Relaxed structures: Ru3CoNiAl5

One point defect at a time was put into Ru3CoNiAl5: Ru vacancy (next to 8 Al, 1 Co and 5 Ru); N interstitial. The perfect cell has 40 atoms. Its lattice was held, and the atoms relaxed.

A neutral Ru vacancy (next to 8 Al, 1 Co and 5 Ru) in Ru3CoNiAl5 (P4mm), 40-atom cell, relaxed in r2SCAN:
{"group": "I4mm", "cell": {"a": 5.908, "c": 28.96}, "sites": [["Al", "8c", 0.2486, 0.2486, 0.6482], ["Al", "8c", 0.2491, 0.2491, 0.2497], ["Al", "8c", 0.2494, 0.2494, 0.0509], ["Al", "8c", 0.2495, 0.2495, 0.3511], ["Al", "8c", 0.2499, 0.2499, 0.9503], ["Co", "2a", 0, 0, 0.099], ["Co", "2a", 0, 0, 0.5992], ["Co", "4b", 0, 0.5, 0.0998], ["Ni", "2a", 0, 0, 0.401], ["Ni", "2a", 0, 0, 0.9007], ["Ni", "4b", 0, 0.5, 0.4008], ["Ru", "2a", 0, 0, 0.1977], ["Ru", "2a", 0, 0, 0.3029], ["Ru", "2a", 0, 0, 0.4994], ["Ru", "2a", 0, 0, 0.8019], ["Ru", "2a", 0, 0, 0.9996], ["Ru", "4b", 0, 0.5, 0.1979], ["Ru", "4b", 0, 0.5, 0.3017], ["Ru", "4b", 0, 0.5, 0.4998]]}

A neutral Ru vacancy (next to 8 Al, 1 Co and 5 Ru) in Ru3CoNiAl5 (P4mm), 40-atom cell, relaxed in PBEsol:
{"group": "I4mm", "cell": {"a": 5.896, "c": 28.929}, "sites": [["Al", "8c", 0.2473, 0.2473, 0.6482], ["Al", "8c", 0.2491, 0.2491, 0.7494], ["Al", "8c", 0.2492, 0.2492, 0.3512], ["Al", "8c", 0.2493, 0.2493, 0.0512], ["Al", "8c", 0.2499, 0.2499, 0.9502], ["Co", "2a", 0, 0, 0.0993], ["Co", "2a", 0, 0, 0.599], ["Co", "4b", 0, 0.5, 0.1001], ["Ni", "2a", 0, 0, 0.4009], ["Ni", "2a", 0, 0, 0.9008], ["Ni", "4b", 0, 0.5, 0.4007], ["Ru", "2a", 0, 0, 0.1977], ["Ru", "2a", 0, 0, 0.3023], ["Ru", "2a", 0, 0, 0.4995], ["Ru", "2a", 0, 0, 0.8022], ["Ru", "2a", 0, 0, 0.9997], ["Ru", "4b", 0, 0.5, 0.1979], ["Ru", "4b", 0, 0.5, 0.3015], ["Ru", "4b", 0, 0.5, 0.4999]]}

A neutral Ru vacancy (next to 8 Al, 1 Co and 5 Ru) in Ru3CoNiAl5 (P4mm), 40-atom cell, relaxed in r2SCAN+rVV10:
{"group": "I4mm", "cell": {"a": 5.894, "c": 28.909}, "sites": [["Al", "8c", 0.2483, 0.2483, 0.6482], ["Al", "8c", 0.2493, 0.2493, 0.0509], ["Al", "8c", 0.2494, 0.2494, 0.3512], ["Al", "8c", 0.2495, 0.2495, 0.2497], ["Al", "8c", 0.2499, 0.2499, 0.9502], ["Co", "2a", 0, 0, 0.099], ["Co", "2a", 0, 0, 0.5992], ["Co", "4b", 0, 0.5, 0.0998], ["Ni", "2a", 0, 0, 0.401], ["Ni", "2a", 0, 0, 0.9007], ["Ni", "4b", 0, 0.5, 0.4008], ["Ru", "2a", 0, 0, 0.1977], ["Ru", "2a", 0, 0, 0.3028], ["Ru", "2a", 0, 0, 0.4994], ["Ru", "2a", 0, 0, 0.802], ["Ru", "2a", 0, 0, 0.9996], ["Ru", "4b", 0, 0.5, 0.1979], ["Ru", "4b", 0, 0.5, 0.3017], ["Ru", "4b", 0, 0.5, 0.4998]]}

A neutral N interstitial in Ru3CoNiAl5 (P4mm), 40-atom cell, relaxed in r2SCAN:
{"group": "Imm2", "cell": {"a": 5.908, "b": 5.908, "c": 28.96}, "sites": [["Al", "4d", 0, 0.2023, 0.0032], ["Al", "4d", 0, 0.2467, 0.1059], ["Al", "4d", 0, 0.2471, 0.8997], ["Al", "4d", 0, 0.2475, 0.3995], ["Al", "4d", 0, 0.2475, 0.6059], ["Al", "4d", 0, 0.249, 0.2039], ["Al", "4d", 0, 0.2494, 0.8034], ["Al", "4d", 0, 0.2497, 0.3034], ["Al", "4d", 0, 0.2497, 0.704], ["Al", "4d", 0, 0.2584, 0.5034], ["Co", "4c", 0.2491, 0.5, 0.3515], ["Co", "4c", 0.2495, 0.5, 0.8521], ["N", "2b", 0, 0.5, 0.0033], ["Ni", "4c", 0.2481, 0.5, 0.6548], ["Ni", "4c", 0.2487, 0.5, 0.1542], ["Ru", "4c", 0.2448, 0.5, 0.4494], ["Ru", "4c", 0.2457, 0.5, 0.5576], ["Ru", "4c", 0.2484, 0, 0.4511], ["Ru", "4c", 0.2486, 0, 0.5561], ["Ru", "4c", 0.2496, 0.5, 0.2525], ["Ru", "4c", 0.2497, 0.5, 0.753]]}

A neutral N interstitial in Ru3CoNiAl5 (P4mm), 40-atom cell, relaxed in PBEsol:
{"group": "Imm2", "cell": {"a": 5.896, "b": 5.896, "c": 28.929}, "sites": [["Al", "4d", 0, 0.2011, 0.0032], ["Al", "4d", 0, 0.2466, 0.6061], ["Al", "4d", 0, 0.2466, 0.3992], ["Al", "4d", 0, 0.2471, 0.1059], ["Al", "4d", 0, 0.2476, 0.8996], ["Al", "4d", 0, 0.2487, 0.2037], ["Al", "4d", 0, 0.2491, 0.8037], ["Al", "4d", 0, 0.2496, 0.3037], ["Al", "4d", 0, 0.2497, 0.7038], ["Al", "4d", 0, 0.2586, 0.5034], ["Co", "4c", 0.2489, 0.5, 0.8521], ["Co", "4c", 0.2491, 0.5, 0.3515], ["N", "2b", 0, 0.5, 0.0032], ["Ni", "4c", 0.2479, 0.5, 0.6548], ["Ni", "4c", 0.2481, 0.5, 0.1542], ["Ru", "4c", 0.244, 0.5, 0.4492], ["Ru", "4c", 0.2451, 0.5, 0.5578], ["Ru", "4c", 0.2488, 0, 0.4514], ["Ru", "4c", 0.249, 0, 0.5558], ["Ru", "4c", 0.2494, 0.5, 0.2525], ["Ru", "4c", 0.2497, 0.5, 0.753]]}

A neutral N interstitial in Ru3CoNiAl5 (P4mm), 40-atom cell, relaxed in r2SCAN+rVV10:
{"group": "Imm2", "cell": {"a": 5.894, "b": 5.894, "c": 28.909}, "sites": [["Al", "4d", 0, 0.2021, 0.0032], ["Al", "4d", 0, 0.2468, 0.1059], ["Al", "4d", 0, 0.2472, 0.8996], ["Al", "4d", 0, 0.2474, 0.3994], ["Al", "4d", 0, 0.2474, 0.606], ["Al", "4d", 0, 0.249, 0.2038], ["Al", "4d", 0, 0.2494, 0.8035], ["Al", "4d", 0, 0.2497, 0.3035], ["Al", "4d", 0, 0.2497, 0.7039], ["Al", "4d", 0, 0.2583, 0.5034], ["Co", "4c", 0.2491, 0.5, 0.3515], ["Co", "4c", 0.2494, 0.5, 0.8521], ["N", "2b", 0, 0.5, 0.0033], ["Ni", "4c", 0.2481, 0.5, 0.6548], ["Ni", "4c", 0.2487, 0.5, 0.1542], ["Ru", "4c", 0.2447, 0.5, 0.4494], ["Ru", "4c", 0.2456, 0.5, 0.5576], ["Ru", "4c", 0.2484, 0, 0.4511], ["Ru", "4c", 0.2486, 0, 0.5561], ["Ru", "4c", 0.2496, 0.5, 0.2525], ["Ru", "4c", 0.2497, 0.5, 0.753]]}
